Relaxed structures: ZnS

The crystal structure of ZnS was changed from R3m (form 1) to zinc blende, wurtzite, P63mc or R3m (form 2). The composition was held, and the atoms and the lattice relaxed within each structure's symmetry.

ZnS (R3m), started as R3m (form 1), relaxed in PBE (VASP):
{"group": "R3m", "cell": {"a": 3.849, "c": 56.643}, "sites": [["S", "3a", 0, 0, 0.1806], ["S", "3a", 0, 0, 0.4027], ["S", "3a", 0, 0, 0.5694], ["S", "3a", 0, 0, 0.6806], ["S", "3a", 0, 0, 0.7917], ["S", "3a", 0, 0, 0.9583], ["Zn", "3a", 0, 0, 0.2222], ["Zn", "3a", 0, 0, 0.4444], ["Zn", "3a", 0, 0, 0.611], ["Zn", "3a", 0, 0, 0.7222], ["Zn", "3a", 0, 0, 0.8334], ["Zn", "3a", 0, 0, 0]]}
